SrLa2Ag3Au3 (P-62m)

SrLa2Ag3Au3 was modelled from SrLa2Cu6 (P6/mmm) by replacing 50% of the Cu by Ag in an ordered pattern, then replacing Cu by Au.

Method
r2SCAN: meta-GGA DFT (VASP), gave the structure
HSE06: hybrid DFT (VASP), at the r2SCAN geometry
PBEsol: plane-wave DFT (VASP), relaxed for itself
PET-OMat-S: machine-learned potential, relaxed for itself

Computing times, on virtual CPUs of a shared Intel Xeon server
Method | k-points | One run
r2SCAN (VASP) | 5×5×8 | 2.6 min on 6 CPUs
PBEsol (VASP) | 5×5×8 | 2.9 min on 2 CPUs
LAK (VASP) | 5×5×8 | 7.9 min on 4 CPUs
HSE06 (VASP) | 6×6×8 | 60 min on 16 CPUs
PET-OMat-S | n/a | under 1 s on 1 CPU
One run is the wall time to compute the 9-atom cell from scratch, at fixed geometry with those k-points, plus any analysis of its bands, orbitals and charges, which differs between methods. HSE06 (VASP) takes its exact exchange from every second k-point along each axis.

HSE06 tends to make a metal's bands too wide and its moments too large, so a GGA is often nearer to measurement. The density of states is a broadened average over interpolated bands, and can be 20% or more from the value at the Fermi level itself.

Structure
{"space_group": "P-62m (No. 189)", "abc_angstrom": [8.242, 8.242, 3.808], "angles": [90, 90, 120], "sites": [["Ag", "3g", 0, 0.3285, 0.5], ["Au", "3g", 0, 0.6603, 0.5], ["Sr", "1a", 0, 0, 0], ["La", "2c", 0.3333, 0.6667, 0]]}

Stability
At 0 K, PET-OMat-S finds a vibration that is very soft or unstable.

Properties
Formation energy (eV/atom): r2SCAN gives −0.600, PBEsol gives −0.516, PET-OMat-S gives −0.569
Volume per atom (Å³): r2SCAN gives 24.89, PBEsol gives 23.84, PET-OMat-S gives 25.35
Bulk modulus (GPa): PET-OMat-S gives 56
Density of states at E_F (states/eV per atom): r2SCAN gives 0.65, HSE06 gives 0.55, PBEsol gives 0.69

It has no band gap in r2SCAN. It has none in HSE06 either. r2SCAN in the program GPAW has no result, as it didn't converge within the allowed steps. PBEsol in the program GPAW has no result, as it didn't converge within the allowed steps.